Relaxed structures: CuSn4AuBi4

Biaxial strain was applied to CuSn4AuBi4 in the (001) plane. Positive strain is tensile. Indices refer to the conventional cell of the ordered crystal (C2). The atoms and the rest of the lattice relaxed, so that the only stress is the imposed one.

CuSn4AuBi4 (C2), +0.8% biaxial strain in the (001) plane, relaxed in PBE:
{"group": "C2", "cell": {"a": 6.736, "b": 12.761, "c": 6.561, "beta": 90.19}, "sites": [["Au", "2a", 0, 0.0297, 0], ["Bi", "4c", 0.1639, 0.3749, 0.8062], ["Bi", "4c", 0.1726, 0.8761, 0.6848], ["Cu", "2b", 0, 0.5153, 0.5], ["Sn", "4c", 0.1531, 0.6326, 0.823], ["Sn", "4c", 0.1741, 0.1342, 0.6554]]}

CuSn4AuBi4 (C2), +1.6% biaxial strain in the (001) plane, relaxed in PBE:
{"group": "C2", "cell": {"a": 6.789, "b": 12.863, "c": 6.512, "beta": 90.44}, "sites": [["Au", "2a", 0, 0.0301, 0], ["Bi", "4c", 0.1664, 0.3747, 0.8013], ["Bi", "4c", 0.1761, 0.8752, 0.6888], ["Cu", "2b", 0, 0.5171, 0.5], ["Sn", "4c", 0.1543, 0.6327, 0.8237], ["Sn", "4c", 0.1751, 0.134, 0.656]]}

CuSn4AuBi4 (C2), +2.4% biaxial strain in the (001) plane, relaxed in PBE:
{"group": "C2", "cell": {"a": 6.843, "b": 12.964, "c": 6.468, "beta": 90.72}, "sites": [["Au", "2a", 0, 0.031, 0], ["Bi", "4c", 0.1703, 0.3744, 0.7958], ["Bi", "4c", 0.1804, 0.8745, 0.6939], ["Cu", "2b", 0, 0.5187, 0.5], ["Sn", "4c", 0.1551, 0.6327, 0.8246], ["Sn", "4c", 0.1764, 0.1338, 0.6562]]}

CuSn4AuBi4 (C2), +2.4% biaxial strain in the (001) plane, other dimensions held, relaxed in PBE:
{"group": "C2", "cell": {"a": 6.842, "b": 12.964, "c": 6.606, "beta": 90.04}, "sites": [["Au", "2a", 0, 0.0341, 0], ["Bi", "4c", 0.1802, 0.3747, 0.7903], ["Bi", "4c", 0.1924, 0.875, 0.7004], ["Cu", "2b", 0, 0.5187, 0.5], ["Sn", "4c", 0.1539, 0.6311, 0.8225], ["Sn", "4c", 0.1743, 0.1329, 0.6552]]}
